Crystal record: HfZrIr2W2 (Imm2)

HfZrIr2W2 was modelled from HfZrCo4 (F-43m) by replacing Co by W, then replacing 50% of the W by Ir in an ordered pattern.

How was it computed?
Our DFT code relaxed the cell in r2SCAN, with our DFT code's soft PAW datasets, plane waves to 500 eV, Gaussian smearing of 0.1 eV. A copy was also relaxed with the hybrid HSE06 (our DFT code), PBEsol (our DFT code) and the machine-learned potential MACE-MPA-0.

Computing times, on virtual CPUs of a shared AMD EPYC server
Method | k-points | One run
r2SCAN (our DFT code) | 9×9×9 | 2.4 min on 1 CPU
r2SCAN (VASP) | 9×9×9 | not given
PBEsol (our DFT code) | 9×9×9 | 89 s on 1 CPU
r2SCAN+D3(BJ) (our DFT code) | 9×9×9 | 78 s on 1 CPU
MS-B86bl (VASP) | 9×9×9 | not given
HSE12s (our DFT code) | 7×7×7 | 95 s on 6 CPUs
HSE06 (our DFT code) | 7×7×7 | 77 s on 6 CPUs
MACE-MPA-0 | n/a | under 1 s on 1 CPU
One run is the wall time to compute the 6-atom cell from scratch, at fixed geometry with those k-points, plus any analysis of its bands, orbitals and charges, which differs between methods.

HSE06 tends to make a metal's bands too wide and its moments too large, so a GGA is often nearer to measurement. The density of states is a broadened average over interpolated bands, and can be 20% or more from the value at the Fermi level itself.

Where are the atoms?
data_HfZrIr2W2
_symmetry_space_group_name_H-M 'Imm2'
_symmetry_Int_Tables_number 44
_cell_length_a 5.115
_cell_length_b 5.451
_cell_length_c 7.506
_cell_angle_alpha 90
_cell_angle_beta 90
_cell_angle_gamma 90
loop_
_atom_site_label
_atom_site_fract_x
_atom_site_fract_y
_atom_site_fract_z
W1 0.2498 0 0.3747
Ir1 0 0.2503 0.6248
Zr1 0 0.5 0.245
Hf1 0 0 0.006

What does the calculation predict?
Property | r2SCAN | HSE06 | PBEsol | MACE-MPA-0
Formation energy (eV/atom) | −0.511 | −0.530 | −0.469 | −0.521
Volume per atom (Å³) | 17.44 | 17.34 | 17.15 | 17.51
Bulk modulus (GPa) | 247 | 255 | 252 | 253
Density of states within 0.4 eV of E_F (states/eV per atom) | 0.80 | 0.60 | 0.87 | n/a
Shear modulus (GPa) | 98 | 105 | 98 | 98
Debye temperature from elasticity (K) | 316 | 327 | 315 | 317

It has no band gap in r2SCAN. It has none in HSE12s or HSE06 either.

What is known of its stability?
At 0 K, PBEsol finds no imaginary vibration at the zone centre.